Relaxed structures: Sn3Ge3Si2

In Sn3Ge3Si2, every Ge atom was replaced by C or Pb. Each began in the structure of Sn3Ge3Si2, and the atoms and the lattice relaxed within its symmetry.

Sn3C3Si2 (P3m1), unstable to distortion according to a learned potential, relaxed in PBE:
{"group": "P3m1", "cell": {"a": 3.361, "c": 14.326}, "sites": [["C", "1a", 0, 0, 0.1491], ["C", "1a", 0, 0, 0.5326], ["C", "1c", "2/3", "1/3", 0.3215], ["Si", "1a", 0, 0, 0.017], ["Si", "1c", "2/3", "1/3", 0.1916], ["Sn", "1a", 0, 0, 0.3827], ["Sn", "1b", "1/3", "2/3", 0.5982], ["Sn", "1b", "1/3", "2/3", 0.8072]]}

Sn3Pb3Si2 (P3m1), relaxed in PBE:
{"group": "P3m1", "cell": {"a": 4.577, "c": 15.267}, "sites": [["Pb", "1a", 0, 0, 0.09], ["Pb", "1a", 0, 0, 0.5936], ["Pb", "1c", "2/3", "1/3", 0.3244], ["Si", "1a", 0, 0, 0.9114], ["Si", "1c", "2/3", "1/3", 0.1452], ["Sn", "1a", 0, 0, 0.4027], ["Sn", "1b", "1/3", "2/3", 0.6709], ["Sn", "1b", "1/3", "2/3", 0.8619]]}
